Relaxed structures: CdMnO2

A uniaxial stress strained CdMnO2 along [100]. Positive strain is tensile. Indices refer to the conventional cell of the ordered crystal (C2/m). The atoms and the rest of the lattice relaxed, so that the only stress is the imposed one.

CdMnO2 (C2/m), -0.8% uniaxial strain along [100], spin-polarized, relaxed in PBE (VASP):
{"group": "C2/m", "cell": {"a": 5.615, "b": 3.238, "c": 5.76, "beta": 109.88}, "sites": [["Cd", "2a", 0, 0, 0], ["Mn", "2d", 0, 0.5, 0.5], ["O", "4i", 0.2333, 0, 0.7215]]}

CdMnO2 (C2/m), +0.8% uniaxial strain along [100], spin-polarized, relaxed in PBE (VASP):
{"group": "C2/m", "cell": {"a": 5.706, "b": 3.22, "c": 5.754, "beta": 110.43}, "sites": [["Cd", "2a", 0, 0, 0], ["Mn", "2d", 0, 0.5, 0.5], ["O", "4i", 0.2308, 0, 0.7218]]}

CdMnO2 (C2/m), +1.6% uniaxial strain along [100], spin-polarized, relaxed in PBE (VASP):
{"group": "C2/m", "cell": {"a": 5.751, "b": 3.204, "c": 5.769, "beta": 110.89}, "sites": [["Cd", "2a", 0, 0, 0], ["Mn", "2d", 0, 0.5, 0.5], ["O", "4i", 0.2274, 0, 0.7209]]}

CdMnO2 (C2/m), +1.6% uniaxial strain along [100], other dimensions held, spin-polarized, relaxed in PBE (VASP):
{"group": "C2/m", "cell": {"a": 5.752, "b": 3.229, "c": 5.767, "beta": 110.44}, "sites": [["Cd", "2a", 0, 0, 0], ["Mn", "2d", 0, 0.5, 0.5], ["O", "4i", 0.2294, 0, 0.7221]]}
